Computed properties of Y2Pt2Ga (P4/mbm)

Y2Pt2Ga was built from Y2Pt2Sn (P4/mbm) by replacing Sn by Ga.

Method
VASP relaxed the cell in r2SCAN, with PBE PAW potentials (Ga_d, Y_sv, Pt), a 450 eV cutoff, Gaussian smearing of 0.1 eV. A copy was also relaxed with PBEsol (VASP) and the machine-learned potential PET-OMAD-S.

Computing times, on virtual CPUs of a shared Intel Xeon server
Method | k-points | One run
r2SCAN (VASP) | 5×5×9 | not given
r2SCAN (GPAW) | 5×5×9 | 3.5 min on 8 CPUs
PBEsol (VASP) | 5×5×9 | not given
TM (VASP) | 5×5×9 | not given
PET-OMAD-S | n/a | under 1 s on 1 CPU
One run is the wall time to compute the 10-atom cell from scratch, at fixed geometry with those k-points, plus any analysis of its bands, orbitals and charges, which differs between methods.

A machine-learned potential finds that this structure, once disturbed, distorts and gains at least 7 meV per atom. The density of states is a broadened average over interpolated bands, and can be 20% or more from the value at the Fermi level itself.

Structure
The crystal is tetragonal, P4/mbm (No. 127), with a = 7.512 Å, c = 3.741 Å. Its sites are Y 4g (0.327, 0.173, 0); Ga 2b (0, 0, 1/2); Pt 4h (0.131, 0.369, 1/2).

Stability
At 0 K, PET-OMAD-S finds a vibration that is very soft or unstable.

Properties
Method | Formation energy (eV/atom) | Volume per atom (Å³) | Density of states within 0.4 eV of E_F (states/eV per atom)
r2SCAN | −1.133 | 21.11 | 0.62
PBEsol | −1.025 | 20.51 | 0.65
PET-OMAD-S | −1.041 | 20.45 | n/a

It has no band gap in r2SCAN.